Relaxed structures: Sc2Co3Ga

Hydrostatic pressure was applied to Sc2Co3Ga. The atoms and the lattice relaxed at each pressure.

Sc2Co3Ga (R-3m), relaxed in rVV10 (VASP):
{"group": "R-3m", "cell": {"a": 5.066, "c": 11.621}, "sites": [["Co", "9d", 0, 0.5, 0.5], ["Ga", "3a", 0, 0, 0], ["Sc", "6c", 0, 0, 0.3746]]}

Sc2Co3Ga (R-3m), relaxed in optPBE-vdW (VASP):
{"group": "R-3m", "cell": {"a": 5.054, "c": 11.579}, "sites": [["Co", "9d", 0, 0.5, 0.5], ["Ga", "3a", 0, 0, 0], ["Sc", "6c", 0, 0, 0.3744]]}

Sc2Co3Ga (R-3m), relaxed in r2SCAN+SOC (our DFT code):
{"group": "R-3m", "cell": {"a": 5.009, "c": 11.475}, "sites": [["Co", "9d", 0, 0.5, 0.5], ["Ga", "3a", 0, 0, 0], ["Sc", "6c", 0, 0, 0.3746]]}

Sc2Co3Ga (R-3m), relaxed in HSE03 (our DFT code):
{"group": "R-3m", "cell": {"a": 5.112, "c": 11.037}, "sites": [["Co", "9d", 0, 0.5, 0.5], ["Ga", "3a", 0, 0, 0], ["Sc", "6c", 0, 0, 0.3688]]}

Sc2Co3Ga (R-3m), at 2.5 GPa, relaxed in r2SCAN (our DFT code):
{"group": "R-3m", "cell": {"a": 4.978, "c": 11.441}, "sites": [["Co", "9d", 0, 0.5, 0.5], ["Ga", "3a", 0, 0, 0], ["Sc", "6c", 0, 0, 0.3751]]}

Sc2Co3Ga (R-3m), at 2.5 GPa, relaxed in PBEsol (our DFT code):
{"group": "R-3m", "cell": {"a": 4.944, "c": 11.401}, "sites": [["Co", "9d", 0, 0.5, 0.5], ["Ga", "3a", 0, 0, 0], ["Sc", "6c", 0, 0, 0.3754]]}

Sc2Co3Ga (R-3m), at 2.5 GPa, relaxed in rVV10 (VASP):
{"group": "R-3m", "cell": {"a": 5.035, "c": 11.563}, "sites": [["Co", "9d", 0, 0.5, 0.5], ["Ga", "3a", 0, 0, 0], ["Sc", "6c", 0, 0, 0.3748]]}

Sc2Co3Ga (R-3m), at 2.5 GPa, relaxed in optPBE-vdW (VASP):
{"group": "R-3m", "cell": {"a": 5.024, "c": 11.52}, "sites": [["Co", "9d", 0, 0.5, 0.5], ["Ga", "3a", 0, 0, 0], ["Sc", "6c", 0, 0, 0.3746]]}

Sc2Co3Ga (R-3m), at 2.5 GPa, relaxed in r2SCAN+SOC (our DFT code):
{"group": "R-3m", "cell": {"a": 4.982, "c": 11.419}, "sites": [["Co", "9d", 0, 0.5, 0.5], ["Ga", "3a", 0, 0, 0], ["Sc", "6c", 0, 0, 0.3748]]}

Sc2Co3Ga (R-3m), at 2.5 GPa, relaxed in HSE06 (our DFT code):
{"group": "R-3m", "cell": {"a": 5.092, "c": 10.924}, "sites": [["Co", "9d", 0, 0.5, 0.5], ["Ga", "3a", 0, 0, 0], ["Sc", "6c", 0, 0, 0.3687]]}

Sc2Co3Ga (R-3m), at 2.5 GPa, relaxed in HSE03 (our DFT code):
{"group": "R-3m", "cell": {"a": 5.079, "c": 10.998}, "sites": [["Co", "9d", 0, 0.5, 0.5], ["Ga", "3a", 0, 0, 0], ["Sc", "6c", 0, 0, 0.3693]]}

Sc2Co3Ga (R-3m), at 5 GPa, relaxed in r2SCAN (our DFT code):
{"group": "R-3m", "cell": {"a": 4.953, "c": 11.387}, "sites": [["Co", "9d", 0, 0.5, 0.5], ["Ga", "3a", 0, 0, 0], ["Sc", "6c", 0, 0, 0.3752]]}

Sc2Co3Ga (R-3m), at 5 GPa, relaxed in PBEsol (our DFT code):
{"group": "R-3m", "cell": {"a": 4.92, "c": 11.349}, "sites": [["Co", "9d", 0, 0.5, 0.5], ["Ga", "3a", 0, 0, 0], ["Sc", "6c", 0, 0, 0.3755]]}

Sc2Co3Ga (R-3m), at 5 GPa, relaxed in rVV10 (VASP):
{"group": "R-3m", "cell": {"a": 5.007, "c": 11.508}, "sites": [["Co", "9d", 0, 0.5, 0.5], ["Ga", "3a", 0, 0, 0], ["Sc", "6c", 0, 0, 0.3749]]}

Sc2Co3Ga (R-3m), at 5 GPa, relaxed in optPBE-vdW (VASP):
{"group": "R-3m", "cell": {"a": 4.995, "c": 11.465}, "sites": [["Co", "9d", 0, 0.5, 0.5], ["Ga", "3a", 0, 0, 0], ["Sc", "6c", 0, 0, 0.3748]]}

Sc2Co3Ga (R-3m), at 5 GPa, relaxed in r2SCAN+SOC (our DFT code):
{"group": "R-3m", "cell": {"a": 4.956, "c": 11.367}, "sites": [["Co", "9d", 0, 0.5, 0.5], ["Ga", "3a", 0, 0, 0], ["Sc", "6c", 0, 0, 0.3749]]}

Sc2Co3Ga (R-3m), at 5 GPa, relaxed in HSE06 (our DFT code):
{"group": "R-3m", "cell": {"a": 5.062, "c": 10.887}, "sites": [["Co", "9d", 0, 0.5, 0.5], ["Ga", "3a", 0, 0, 0], ["Sc", "6c", 0, 0, 0.3691]]}

Sc2Co3Ga (R-3m), at 5 GPa, relaxed in HSE03 (our DFT code):
{"group": "R-3m", "cell": {"a": 5.048, "c": 10.961}, "sites": [["Co", "9d", 0, 0.5, 0.5], ["Ga", "3a", 0, 0, 0], ["Sc", "6c", 0, 0, 0.3698]]}

Sc2Co3Ga (R-3m), at 10 GPa, relaxed in r2SCAN (our DFT code):
{"group": "R-3m", "cell": {"a": 4.907, "c": 11.289}, "sites": [["Co", "9d", 0, 0.5, 0.5], ["Ga", "3a", 0, 0, 0], ["Sc", "6c", 0, 0, 0.3754]]}

Sc2Co3Ga (R-3m), at 10 GPa, relaxed in PBEsol (our DFT code):
{"group": "R-3m", "cell": {"a": 4.875, "c": 11.253}, "sites": [["Co", "9d", 0, 0.5, 0.5], ["Ga", "3a", 0, 0, 0], ["Sc", "6c", 0, 0, 0.3757]]}

Sc2Co3Ga (R-3m), at 10 GPa, relaxed in rVV10 (VASP):
{"group": "R-3m", "cell": {"a": 4.957, "c": 11.408}, "sites": [["Co", "9d", 0, 0.5, 0.5], ["Ga", "3a", 0, 0, 0], ["Sc", "6c", 0, 0, 0.3752]]}

Sc2Co3Ga (R-3m), at 10 GPa, relaxed in optPBE-vdW (VASP):
{"group": "R-3m", "cell": {"a": 4.945, "c": 11.364}, "sites": [["Co", "9d", 0, 0.5, 0.5], ["Ga", "3a", 0, 0, 0], ["Sc", "6c", 0, 0, 0.3751]]}

Sc2Co3Ga (R-3m), at 10 GPa, relaxed in r2SCAN+SOC (our DFT code):
{"group": "R-3m", "cell": {"a": 4.91, "c": 11.27}, "sites": [["Co", "9d", 0, 0.5, 0.5], ["Ga", "3a", 0, 0, 0], ["Sc", "6c", 0, 0, 0.3752]]}

Sc2Co3Ga (R-3m), at 10 GPa, relaxed in HSE06 (our DFT code):
{"group": "R-3m", "cell": {"a": 5.008, "c": 10.817}, "sites": [["Co", "9d", 0, 0.5, 0.5], ["Ga", "3a", 0, 0, 0], ["Sc", "6c", 0, 0, 0.3699]]}

Sc2Co3Ga (R-3m), at 10 GPa, relaxed in HSE03 (our DFT code):
{"group": "R-3m", "cell": {"a": 4.994, "c": 10.891}, "sites": [["Co", "9d", 0, 0.5, 0.5], ["Ga", "3a", 0, 0, 0], ["Sc", "6c", 0, 0, 0.3706]]}

Sc2Co3Ga (R-3m), at 10 GPa, relaxed in LDA (CP2K):
{"group": "R-3m", "cell": {"a": 4.83, "c": 11.144}, "sites": [["Co", "9d", 0, 0.5, 0.5], ["Ga", "3a", 0, 0, 0], ["Sc", "6c", 0, 0, 0.3758]]}
